Relaxed structures: Sr4Ag4AsPBi2

In Sr4Ag4AsPBi2, every Ag atom was replaced by Li, Cu or Au. Each began in the structure of Sr4Ag4AsPBi2, and the atoms and the lattice relaxed within its symmetry.

Sr4Ag4AsPBi2 (P3m1), relaxed in r2SCAN (VASP):
{"group": "P3m1", "cell": {"a": 4.71, "c": 17.063}, "sites": [["Ag", "1b", "1/3", "2/3", 0.3633], ["Ag", "1b", "1/3", "2/3", 0.8622], ["Ag", "1c", "2/3", "1/3", 0.1165], ["Ag", "1c", "2/3", "1/3", 0.6166], ["As", "1b", "1/3", "2/3", 0.1188], ["Bi", "1c", "2/3", "1/3", 0.3723], ["Bi", "1c", "2/3", "1/3", 0.8683], ["P", "1b", "1/3", "2/3", 0.6187], ["Sr", "1a", 0, 0, 0.2369], ["Sr", "1a", 0, 0, 0.5009], ["Sr", "1a", 0, 0, 0.7339], ["Sr", "1a", 0, 0, 0.998]]}

Sr4Ag4AsPBi2 (P3m1), relaxed in PBEsol (GPAW):
{"group": "P3m1", "cell": {"a": 4.659, "c": 16.787}, "sites": [["Ag", "1b", "1/3", "2/3", 0.3573], ["Ag", "1b", "1/3", "2/3", 0.8552], ["Ag", "1c", "2/3", "1/3", 0.1145], ["Ag", "1c", "2/3", "1/3", 0.6152], ["As", "1b", "1/3", "2/3", 0.1219], ["Bi", "1c", "2/3", "1/3", 0.3766], ["Bi", "1c", "2/3", "1/3", 0.8734], ["P", "1b", "1/3", "2/3", 0.6215], ["Sr", "1a", 0, 0, 0.237], ["Sr", "1a", 0, 0, 0.5017], ["Sr", "1a", 0, 0, 0.7336], ["Sr", "1a", 0, 0, 0.9985]]}

Sr4Li4AsPBi2 (P-6m2), relaxed in PBEsol (GPAW):
{"group": "P-6m2", "cell": {"a": 4.643, "c": 16.441}, "sites": [["As", "1a", 0, 0, 0], ["Bi", "2h", "1/3", "2/3", 0.2518], ["Li", "1c", "1/3", "2/3", 0], ["Li", "1d", "1/3", "2/3", 0.5], ["Li", "2g", 0, 0, 0.2525], ["P", "1b", 0, 0, 0.5], ["Sr", "2i", "2/3", "1/3", 0.12], ["Sr", "2i", "2/3", "1/3", 0.3836]]}

Sr4Cu4AsPBi2 (P-6m2), relaxed in PBEsol (GPAW):
{"group": "P-6m2", "cell": {"a": 4.392, "c": 17.27}, "sites": [["As", "1a", 0, 0, 0], ["Bi", "2h", "1/3", "2/3", 0.2522], ["Cu", "1c", "1/3", "2/3", 0], ["Cu", "1d", "1/3", "2/3", 0.5], ["Cu", "2g", 0, 0, 0.2517], ["P", "1b", 0, 0, 0.5], ["Sr", "2i", "2/3", "1/3", 0.1191], ["Sr", "2i", "2/3", "1/3", 0.3852]]}

Sr4Au4AsPBi2 (P3m1), relaxed in PBEsol (GPAW):
{"group": "P3m1", "cell": {"a": 4.629, "c": 17.023}, "sites": [["As", "1b", "1/3", "2/3", 0.1208], ["Au", "1b", "1/3", "2/3", 0.3562], ["Au", "1b", "1/3", "2/3", 0.8551], ["Au", "1c", "2/3", "1/3", 0.1145], ["Au", "1c", "2/3", "1/3", 0.6155], ["Bi", "1c", "2/3", "1/3", 0.377], ["Bi", "1c", "2/3", "1/3", 0.8736], ["P", "1b", "1/3", "2/3", 0.6198], ["Sr", "1a", 0, 0, 0.2375], ["Sr", "1a", 0, 0, 0.5028], ["Sr", "1a", 0, 0, 0.7342], ["Sr", "1a", 0, 0, 0.9997]]}

Sr4Au4AsPBi2 (P3m1), held on the lattice of Sr4Ag4AsPBi2, relaxed in r2SCAN (VASP):
{"group": "P3m1", "cell": {"a": 4.71, "c": 17.061}, "sites": [["As", "1b", "1/3", "2/3", 0.1183], ["Au", "1b", "1/3", "2/3", 0.3626], ["Au", "1b", "1/3", "2/3", 0.8622], ["Au", "1c", "2/3", "1/3", 0.1165], ["Au", "1c", "2/3", "1/3", 0.6167], ["Bi", "1c", "2/3", "1/3", 0.3725], ["Bi", "1c", "2/3", "1/3", 0.8687], ["P", "1b", "1/3", "2/3", 0.618], ["Sr", "1a", 0, 0, 0.2367], ["Sr", "1a", 0, 0, 0.5019], ["Sr", "1a", 0, 0, 0.7337], ["Sr", "1a", 0, 0, 0.9988]]}

Sr4Au4AsPBi2 (P3m1), held on the lattice of Sr4Ag4AsPBi2, relaxed in PBEsol (GPAW):
{"group": "P3m1", "cell": {"a": 4.659, "c": 16.786}, "sites": [["As", "1b", "1/3", "2/3", 0.1214], ["Au", "1b", "1/3", "2/3", 0.357], ["Au", "1b", "1/3", "2/3", 0.8556], ["Au", "1c", "2/3", "1/3", 0.114], ["Au", "1c", "2/3", "1/3", 0.6149], ["Bi", "1c", "2/3", "1/3", 0.3768], ["Bi", "1c", "2/3", "1/3", 0.8733], ["P", "1b", "1/3", "2/3", 0.6203], ["Sr", "1a", 0, 0, 0.2374], ["Sr", "1a", 0, 0, 0.5025], ["Sr", "1a", 0, 0, 0.734], ["Sr", "1a", 0, 0, 0.9994]]}
